Relaxed structures: Ti3N

In Ti3N, every Ti atom was replaced by Si, Zr, Mo or W. Each began in the structure of Ti3N, and the atoms and the lattice relaxed within its symmetry.

Ti3N (P6322), relaxed in LDA (VASP):
{"group": "P6_322", "cell": {"a": 5.051, "c": 4.759}, "sites": [["N", "2d", "1/3", "2/3", 0.75], ["Ti", "6g", 0, 0.345, 0.5]]}

Ti3N (P6322), relaxed in TM (VASP):
{"group": "P6_322", "cell": {"a": 5.13, "c": 4.827}, "sites": [["N", "2d", "1/3", "2/3", 0.75], ["Ti", "6g", 0, 0.3446, 0.5]]}

Ti3N (P6322), relaxed in WC (SIESTA):
{"group": "P6_322", "cell": {"a": 5.106, "c": 4.807}, "sites": [["N", "2d", "1/3", "2/3", 0.75], ["Ti", "6g", 0, 0.345, 0.5]]}

Si3N (P6322), unstable to distortion according to a learned potential, relaxed in r2SCAN (our DFT code):
{"group": "P6_322", "cell": {"a": 5.294, "c": 4.027}, "sites": [["N", "2d", "1/3", "2/3", 0.75], ["Si", "6g", 0, 0.2931, 0.5]]}

Si3N (P6322), unstable to distortion according to a learned potential, relaxed in PBEsol (our DFT code):
{"group": "P6_322", "cell": {"a": 5.204, "c": 4.142}, "sites": [["N", "2d", "1/3", "2/3", 0.75], ["Si", "6g", 0, 0.2993, 0.5]]}

Si3N (P6322), unstable to distortion according to a learned potential, relaxed in LDA (VASP):
{"group": "P6_322", "cell": {"a": 5.255, "c": 4.033}, "sites": [["N", "2d", "1/3", "2/3", 0.75], ["Si", "6g", 0, 0.3035, 0.5]]}

Si3N (P6322), unstable to distortion according to a learned potential, relaxed in r2SCAN+SOC (our DFT code):
{"group": "P6_322", "cell": {"a": 5.294, "c": 4.027}, "sites": [["N", "2d", "1/3", "2/3", 0.75], ["Si", "6g", 0, 0.2932, 0.5]]}

Si3N (P6322), unstable to distortion according to a learned potential, relaxed in TM (VASP):
{"group": "P6_322", "cell": {"a": 5.217, "c": 4.025}, "sites": [["N", "2d", "1/3", "2/3", 0.75], ["Si", "6g", 0, 0.2981, 0.5]]}

Si3N (P6322), unstable to distortion according to a learned potential, relaxed in HSE06 (our DFT code):
{"group": "P6_322", "cell": {"a": 5.295, "c": 3.97}, "sites": [["N", "2d", "1/3", "2/3", 0.75], ["Si", "6g", 0, 0.3062, 0.5]]}

Zr3N (P6322), relaxed in LDA (VASP):
{"group": "P6_322", "cell": {"a": 5.57, "c": 5.181}, "sites": [["N", "2d", "1/3", "2/3", 0.75], ["Zr", "6g", 0, 0.3481, 0.5]]}

Zr3N (P6322), relaxed in TM (VASP):
{"group": "P6_322", "cell": {"a": 5.641, "c": 5.259}, "sites": [["N", "2d", "1/3", "2/3", 0.75], ["Zr", "6g", 0, 0.3476, 0.5]]}

Mo3N (P6322), relaxed in LDA (VASP):
{"group": "P6_322", "cell": {"a": 5.005, "c": 4.689}, "sites": [["Mo", "6g", 0, 0.3263, 0.5], ["N", "2d", "1/3", "2/3", 0.75]]}

Mo3N (P6322), relaxed in TM (VASP):
{"group": "P6_322", "cell": {"a": 5.057, "c": 4.743}, "sites": [["Mo", "6g", 0, 0.3256, 0.5], ["N", "2d", "1/3", "2/3", 0.75]]}

W3N (P6322), relaxed in LDA (VASP):
{"group": "P6_322", "cell": {"a": 5.036, "c": 4.699}, "sites": [["N", "2d", "1/3", "2/3", 0.75], ["W", "6g", 0, 0.3213, 0.5]]}

W3N (P6322), relaxed in TM (VASP):
{"group": "P6_322", "cell": {"a": 5.078, "c": 4.741}, "sites": [["N", "2d", "1/3", "2/3", 0.75], ["W", "6g", 0, 0.321, 0.5]]}

W3N (P6322), relaxed in WC (SIESTA):
{"group": "P6_322", "cell": {"a": 5.08, "c": 4.729}, "sites": [["N", "2d", "1/3", "2/3", 0.75], ["W", "6g", 0, 0.3201, 0.5]]}

Mo3N (P6322), held on the lattice of Ti3N, relaxed in r2SCAN (our DFT code):
{"group": "P6_322", "cell": {"a": 5.136, "c": 4.825}, "sites": [["Mo", "6g", 0, 0.3282, 0.5], ["N", "2d", "1/3", "2/3", 0.75]]}

Mo3N (P6322), held on the lattice of Ti3N, relaxed in PBEsol (our DFT code):
{"group": "P6_322", "cell": {"a": 5.092, "c": 4.795}, "sites": [["Mo", "6g", 0, 0.3293, 0.5], ["N", "2d", "1/3", "2/3", 0.75]]}

Mo3N (P6322), held on the lattice of Ti3N, relaxed in LDA (VASP):
{"group": "P6_322", "cell": {"a": 5.051, "c": 4.759}, "sites": [["Mo", "6g", 0, 0.3285, 0.5], ["N", "2d", "1/3", "2/3", 0.75]]}

Mo3N (P6322), held on the lattice of Ti3N, relaxed in r2SCAN+SOC (our DFT code):
{"group": "P6_322", "cell": {"a": 5.136, "c": 4.825}, "sites": [["Mo", "6g", 0, 0.3283, 0.5], ["N", "2d", "1/3", "2/3", 0.75]]}

Mo3N (P6322), held on the lattice of Ti3N, relaxed in TM (VASP):
{"group": "P6_322", "cell": {"a": 5.13, "c": 4.827}, "sites": [["Mo", "6g", 0, 0.3284, 0.5], ["N", "2d", "1/3", "2/3", 0.75]]}

Mo3N (P6322), held on the lattice of Ti3N, relaxed in HSE06 (our DFT code):
{"group": "P6_322", "cell": {"a": 5.111, "c": 4.797}, "sites": [["Mo", "6g", 0, 0.3294, 0.5], ["N", "2d", "1/3", "2/3", 0.75]]}
